Relaxed structures: TaNbVN3

One point defect at a time was put into TaNbVN3: Nb-on-V antisite; Ta-on-V antisite; V-on-Ta antisite. The perfect cell has 24 atoms. Its lattice was held, and the atoms relaxed.

TaNbVN3 (P3m1), relaxed in LDA (VASP):
{"group": "P3m1", "cell": {"a": 2.858, "c": 8.307}, "sites": [["N", "1c", "2/3", "1/3", 0.0123], ["N", "1c", "2/3", "1/3", 0.3203], ["N", "1c", "2/3", "1/3", 0.6673], ["Nb", "1a", 0, 0, 0.4933], ["Ta", "1a", 0, 0, 0.8398], ["V", "1a", 0, 0, 0.167]]}

A neutral Nb-on-V antisite in TaNbVN3 (P3m1), 24-atom cell, relaxed in LDA (VASP):
{"group": "P3m1", "cell": {"a": 5.716, "c": 8.307}, "sites": [["N", "1b", "1/3", "2/3", 0.3328], ["N", "1b", "1/3", "2/3", 0.6791], ["N", "1b", "1/3", "2/3", 0.9885], ["N", "3d", 0.3352, 0.1676, 0.3328], ["N", "3d", 0.3387, 0.1693, 0.9917], ["N", "3d", 0.3394, 0.1697, 0.6755], ["Nb", "1a", 0, 0, 0.5029], ["Nb", "1a", 0, 0, 0.8327], ["Nb", "3d", 0.0001, 0.5, 0.5056], ["Ta", "1a", 0, 0, 0.164], ["Ta", "3d", 0.0001, 0.5, 0.1613], ["V", "3d", 0.0014, 0.5007, 0.8331]]}

A neutral Ta-on-V antisite in TaNbVN3 (P3m1), 24-atom cell, relaxed in LDA (VASP):
{"group": "P3m1", "cell": {"a": 5.716, "c": 8.307}, "sites": [["N", "1b", "1/3", "2/3", 0.3328], ["N", "1b", "1/3", "2/3", 0.6789], ["N", "1b", "1/3", "2/3", 0.9886], ["N", "3d", 0.3354, 0.1677, 0.3328], ["N", "3d", 0.3374, 0.1687, 0.9916], ["N", "3d", 0.3381, 0.169, 0.6756], ["Nb", "1a", 0, 0, 0.5024], ["Nb", "3d", 0, 0.5, 0.5057], ["Ta", "1a", 0, 0, 0.1645], ["Ta", "1a", 0, 0, 0.8327], ["Ta", "3d", 0, 0.5, 0.1612], ["V", "3d", 0.0025, 0.5012, 0.8331]]}

A neutral V-on-Ta antisite in TaNbVN3 (P3m1), 24-atom cell, relaxed in LDA (VASP):
{"group": "P3m1", "cell": {"a": 5.716, "c": 8.307}, "sites": [["N", "1c", "2/3", "1/3", 0.3317], ["N", "1c", "2/3", "1/3", 0.6795], ["N", "1c", "2/3", "1/3", 0.9885], ["N", "3d", 0.1673, 0.3347, 0.68], ["N", "3d", 0.1684, 0.3367, 0.3289], ["N", "3d", 0.1687, 0.3374, 0.9914], ["Nb", "1b", "1/3", "2/3", 0.5034], ["Nb", "3d", 0.3333, 0.1666, 0.5057], ["Ta", "3d", 0.3317, 0.1659, 0.1601], ["V", "1b", "1/3", "2/3", 0.1604], ["V", "1b", "1/3", "2/3", 0.8368], ["V", "3d", 0.3337, 0.1669, 0.8337]]}
